Relaxed structures: Ta2W2Mo

A uniaxial stress strained Ta2W2Mo along [001]. Positive strain is tensile. Indices refer to the conventional cell of the ordered crystal (Fmm2). The atoms and the rest of the lattice relaxed, so that the only stress is the imposed one.

Ta2W2Mo (Fmm2), relaxed in rev-vdW-DF2 (CP2K):
{"group": "Fmm2", "cell": {"a": 3.189, "b": 4.587, "c": 22.641}, "sites": [["Mo", "4a", 0, 0, 0.9968], ["Ta", "4a", 0, 0, 0.2026], ["Ta", "4a", 0, 0, 0.5967], ["W", "4a", 0, 0, 0.4004], ["W", "4a", 0, 0, 0.8035]]}

Ta2W2Mo (Fmm2), -0.8% uniaxial strain along [001], relaxed in PBEsol (VASP):
{"group": "Fmm2", "cell": {"a": 3.184, "b": 4.575, "c": 22.353}, "sites": [["Mo", "4a", 0, 0, 0.997], ["Ta", "4a", 0, 0, 0.2023], ["Ta", "4a", 0, 0, 0.5967], ["W", "4a", 0, 0, 0.4006], ["W", "4a", 0, 0, 0.8033]]}

Ta2W2Mo (Fmm2), -0.8% uniaxial strain along [001], relaxed in rev-vdW-DF2 (CP2K):
{"group": "Fmm2", "cell": {"a": 3.198, "b": 4.598, "c": 22.46}, "sites": [["Mo", "4a", 0, 0, 0.9969], ["Ta", "4a", 0, 0, 0.2024], ["Ta", "4a", 0, 0, 0.5968], ["W", "4a", 0, 0, 0.4004], ["W", "4a", 0, 0, 0.8034]]}

Ta2W2Mo (Fmm2), -1.6% uniaxial strain along [001], relaxed in PBEsol (VASP):
{"group": "Fmm2", "cell": {"a": 3.194, "b": 4.586, "c": 22.173}, "sites": [["Mo", "4a", 0, 0, 0.9971], ["Ta", "4a", 0, 0, 0.2022], ["Ta", "4a", 0, 0, 0.5968], ["W", "4a", 0, 0, 0.4006], ["W", "4a", 0, 0, 0.8032]]}

Ta2W2Mo (Fmm2), -1.6% uniaxial strain along [001], relaxed in rev-vdW-DF2 (CP2K):
{"group": "Fmm2", "cell": {"a": 3.208, "b": 4.609, "c": 22.278}, "sites": [["Mo", "4a", 0, 0, 0.9971], ["Ta", "4a", 0, 0, 0.2023], ["Ta", "4a", 0, 0, 0.5969], ["W", "4a", 0, 0, 0.4005], ["W", "4a", 0, 0, 0.8033]]}

Ta2W2Mo (Fmm2), -2.4% uniaxial strain along [001], relaxed in PBEsol (VASP):
{"group": "Fmm2", "cell": {"a": 3.205, "b": 4.597, "c": 21.993}, "sites": [["Mo", "4a", 0, 0, 0.9972], ["Ta", "4a", 0, 0, 0.2021], ["Ta", "4a", 0, 0, 0.5969], ["W", "4a", 0, 0, 0.4006], ["W", "4a", 0, 0, 0.8031]]}

Ta2W2Mo (Fmm2), -2.4% uniaxial strain along [001], relaxed in rev-vdW-DF2 (CP2K):
{"group": "Fmm2", "cell": {"a": 3.219, "b": 4.619, "c": 22.097}, "sites": [["Mo", "4a", 0, 0, 0.9972], ["Ta", "4a", 0, 0, 0.2022], ["Ta", "4a", 0, 0, 0.597], ["W", "4a", 0, 0, 0.4005], ["W", "4a", 0, 0, 0.8032]]}

Ta2W2Mo (Fmm2), -2.4% uniaxial strain along [001], other dimensions held, relaxed in PBEsol (VASP):
{"group": "Fmm2", "cell": {"a": 3.176, "b": 4.563, "c": 21.993}, "sites": [["Mo", "4a", 0, 0, 0.9973], ["Ta", "4a", 0, 0, 0.202], ["Ta", "4a", 0, 0, 0.5969], ["W", "4a", 0, 0, 0.4006], ["W", "4a", 0, 0, 0.8031]]}

Ta2W2Mo (Fmm2), -2.4% uniaxial strain along [001], other dimensions held, relaxed in rev-vdW-DF2 (CP2K):
{"group": "Fmm2", "cell": {"a": 3.189, "b": 4.587, "c": 22.097}, "sites": [["Mo", "4a", 0, 0, 0.9973], ["Ta", "4a", 0, 0, 0.2021], ["Ta", "4a", 0, 0, 0.597], ["W", "4a", 0, 0, 0.4005], ["W", "4a", 0, 0, 0.8031]]}
